Relaxed structures: YZnIn

The crystal structure of YZnIn was changed from C2/m to P-62m, P63/mmc or P-6m2. The composition was held, and the atoms and the lattice relaxed within each structure's symmetry.

YZnIn (C2/m), relaxed in r2SCAN (VASP):
{"group": "C2/m", "cell": {"a": 10.885, "b": 4.577, "c": 7.313, "beta": 132.02}, "sites": [["In", "4i", 0.173, 0.5, 0.1342], ["Y", "4i", 0.0284, 0, 0.282], ["Zn", "4i", 0.1538, 0.5, 0.6851]]}

YZnIn (P-62m), relaxed in r2SCAN (VASP):
{"group": "P-62m", "cell": {"a": 7.196, "c": 4.541}, "sites": [["In", "1a", 0, 0, 0], ["In", "2d", "1/3", "2/3", 0.5], ["Y", "3f", 0, 0.5588, 0], ["Zn", "3g", 0, 0.2411, 0.5]]}

YZnIn (P-62m), relaxed in PBEsol (VASP):
{"group": "P-62m", "cell": {"a": 7.113, "c": 4.502}, "sites": [["In", "1a", 0, 0, 0], ["In", "2d", "1/3", "2/3", 0.5], ["Y", "3f", 0, 0.5593, 0], ["Zn", "3g", 0, 0.2403, 0.5]]}

YZnIn (P63/mmc), unstable to distortion according to a learned potential, relaxed in PBEsol (VASP):
{"group": "P6_3/mmc", "cell": {"a": 4.592, "c": 7.174}, "sites": [["In", "2d", "1/3", "2/3", 0.75], ["Y", "2a", 0, 0, 0], ["Zn", "2c", "1/3", "2/3", 0.25]]}

YZnIn (P-6m2), unstable to distortion according to a learned potential, relaxed in PBEsol (VASP):
{"group": "P-6m2", "cell": {"a": 4.603, "c": 3.568}, "sites": [["In", "1f", "2/3", "1/3", 0.5], ["Y", "1a", 0, 0, 0], ["Zn", "1d", "1/3", "2/3", 0.5]]}
